Relaxed structures: Ni3Ge

In Ni3Ge, every Ni atom was replaced by Mn or Fe. Each began in the structure of Ni3Ge, and the atoms and the lattice relaxed within its symmetry.

Mn3Ge (Pm-3m), held on the lattice of Ni3Ge, spin-polarized, relaxed in PBEsol (VASP):
{"group": "Pm-3m", "cell": {"a": 3.526}, "sites": [["Ge", "1a", 0, 0, 0], ["Mn", "3c", 0, 0.5, 0.5]]}
